Computed properties of Sb4S2TeSeCl4 (Cm)

Sb4S2TeSeCl4 was derived from Bi2STeCl2 (P3m1) by replacing 50% of the Te by Se in an ordered pattern, then replacing Bi by Sb.

HSE06+D3: hybrid DFT (VASP), gave the structure
r2SCAN+D3(BJ): meta-GGA DFT (VASP), relaxed for itself

Computing times, on virtual CPUs of a shared Intel Xeon server
Method | k-points | One run
HSE06+D3 (VASP) | 4×2×4 | not given
r2SCAN+D3(BJ) (VASP) | 7×4×7 | not given
GLLB-SC (GPAW) | 7×4×7 | 11 min on 6 CPUs
TASK (GPAW) | 7×4×7 | 30 min on 8 CPUs
M06-SX (VASP) | 4×2×4 | not given
One run is the wall time to compute the 12-atom cell from scratch, at fixed geometry with those k-points, plus any analysis of its bands, orbitals and charges, which differs between methods. Semilocal runs correct the energies, forces and stresses of HSE06+D3 (VASP) for a coarse k-mesh, and a single run's time leaves them out.

Spin-orbit coupling is left out of the properties listed below, though the crystal holds Sb and Te. The formation energy's elemental references include the S8 molecule. HSE06+D3 (VASP): In tests on layered crystals, this functional mostly had a layer's own lattice within 1%, but put the layers 2 to 3% too far apart. The HSE06+D3 k-mesh is coarse, which can put its gap about 0.1 eV off.

Band gap (eV): HSE06+D3 gives 1.81, r2SCAN+D3(BJ) gives 1.42
Formation energy (eV/atom): r2SCAN+D3(BJ) gives −0.585
Volume per atom (Å³): HSE06+D3 gives 30.11, r2SCAN+D3(BJ) gives 28.69

In HSE06+D3 the gap is indirect; the conduction edge is mainly Sb p. Rev-vdW-DF2 in the program VASP disagrees on the band gap, giving 0.83 eV.

At 0 K, the machine-learned potential PET-OMat-S+D3(BJ) finds it unstable, with imaginary vibration in a supercell of 48 atoms (down to 46i cm⁻¹).

data_Sb4S2TeSeCl4
_symmetry_space_group_name_H-M 'Cm'
_symmetry_Int_Tables_number 8
_cell_length_a 25.791
_cell_length_b 3.882
_cell_length_c 7.536
_cell_angle_alpha 90
_cell_angle_beta 106.7
_cell_angle_gamma 90
loop_
_atom_site_label
_atom_site_fract_x
_atom_site_fract_y
_atom_site_fract_z
S1 0.0497 0 0.7808
S2 0.5511 0 0.1874
Cl1 0.6748 0 0.0554
Cl2 0.1773 0 0.475
Cl3 0.94 0 0.3259
Cl4 0.4276 0 0.6889
Se1 0.3019 0 0.2595
Te1 0.8188 0 0.82
Sb1 0.997 0 0.019
Sb2 0.5022 0 0.5533
Sb3 0.25 0 0.8993
Sb4 0.74 0 0.366